Relaxed structures: ZrNiSi

In ZrNiSi, every Zr atom was replaced by Nb or Hf. Each began in the structure of ZrNiSi, and the atoms and the lattice relaxed within its symmetry.

NbNiSi (I4/mmm), relaxed in PBEsol:
{"group": "I4/mmm", "cell": {"a": 3.548, "c": 12.689}, "sites": [["Nb", "4e", 0, 0, 0.1748], ["Ni", "4c", 0, 0.5, 0], ["Si", "4e", 0, 0, 0.3813]]}

HfNiSi (I4/mmm), relaxed in PBEsol:
{"group": "I4/mmm", "cell": {"a": 3.682, "c": 12.781}, "sites": [["Hf", "4e", 0, 0, 0.1701], ["Ni", "4c", 0, 0.5, 0], ["Si", "4e", 0, 0, 0.3858]]}

NbNiSi (I4/mmm), held on the lattice of ZrNiSi, relaxed in r2SCAN:
{"group": "I4/mmm", "cell": {"a": 3.735, "c": 12.964}, "sites": [["Nb", "4e", 0, 0, 0.1723], ["Ni", "4c", 0, 0.5, 0], ["Si", "4e", 0, 0, 0.3824]]}

NbNiSi (I4/mmm), held on the lattice of ZrNiSi, relaxed in PBEsol:
{"group": "I4/mmm", "cell": {"a": 3.711, "c": 12.902}, "sites": [["Nb", "4e", 0, 0, 0.1722], ["Ni", "4c", 0, 0.5, 0], ["Si", "4e", 0, 0, 0.3817]]}
